MnRuI6 (C2/m)

This crystal was built from CuRuBr6 (C2/m) by replacing Cu by Mn, then replacing Br by I.

We optimised the atoms and lattice with plane-wave r2SCAN+rVV10 in VASP, keeping the symmetry. For comparison we relaxed it with rev-vdW-DF2 (VASP).

Computing times, on virtual CPUs of a shared Intel Xeon server
Method | k-points | One run
r2SCAN+rVV10 (VASP) | 7×7×6 | not given
rev-vdW-DF2 (VASP) | 7×7×6 | not given
mBEEF (VASP) | 7×7×6 | not given
HSE06 (VASP) | 4×4×3 | not given
PBEsol+DMFT (w2dynamics) | 6×6×6 | 33 min on 8 CPUs
One run is the wall time to compute the 8-atom cell from scratch, at fixed geometry with those k-points, plus any analysis of its bands, orbitals and charges, which differs between methods. DMFT's k-points and times are for primitive cells, which can have fewer atoms, and one run covers its bands and all the iterations of its loop.

A machine-learned potential finds that this structure, once disturbed, distorts and gains at least 34 meV per atom. r2SCAN+rVV10 tends to overstate a metal's moments. r2SCAN+rVV10 often misses the gap of magnetic compounds like this one. The formation energy's elemental references include the I2 molecule and antiferromagnetic fcc Mn. The density of states is a broadened average over interpolated bands, and can be 20% or more from the value at the Fermi level itself. The spins were started parallel, and another order may lie lower.

Method | Formation energy (eV/atom) | Spin moment per atom (μB) | Volume per atom (Å³) | Density of states at E_F (states/eV per atom)
r2SCAN+rVV10 | −0.590 | 0.81 | 34.10 | 0.50
rev-vdW-DF2 | n/a | 0.56 | n/a | 0.87

It has no band gap in r2SCAN+rVV10, and the states at the Fermi level are mainly I p and Ru d. Dynamical mean-field theory (PBEsol+DMFT in w2dynamics; U = 6.8 eV and J = 0.76 eV on Mn d; U = 4.8 eV and J = 0.62 eV on Ru d; a static U of 3 eV on I p) describes the paramagnet at 600 K. Such results depend on U and J, and a gap is typically 0.6 eV off. The paramagnet is an insulator, whose states are 47% Mn and Ru d just below the gap and 77% just above. It has a gap of about 0.3 eV and unscreened d moments of up to 4.8 μB.

The crystal is monoclinic (C2/m). Its primitive cell in POSCAR format:
MnRuI6
1.0
-1.2598 3.2534 6.0227
-1.2598 3.2534 -6.0227
-4.4365 -6.5211 0
Mn I Ru
1 6 1
Direct
0 0 0
0.4635 0.4635 0.7308
0.5365 0.5365 0.2692
0.8402 0.1553 0.2523
0.1598 0.8447 0.7477
0.8447 0.1598 0.7477
0.1553 0.8402 0.2523
0 0 0.5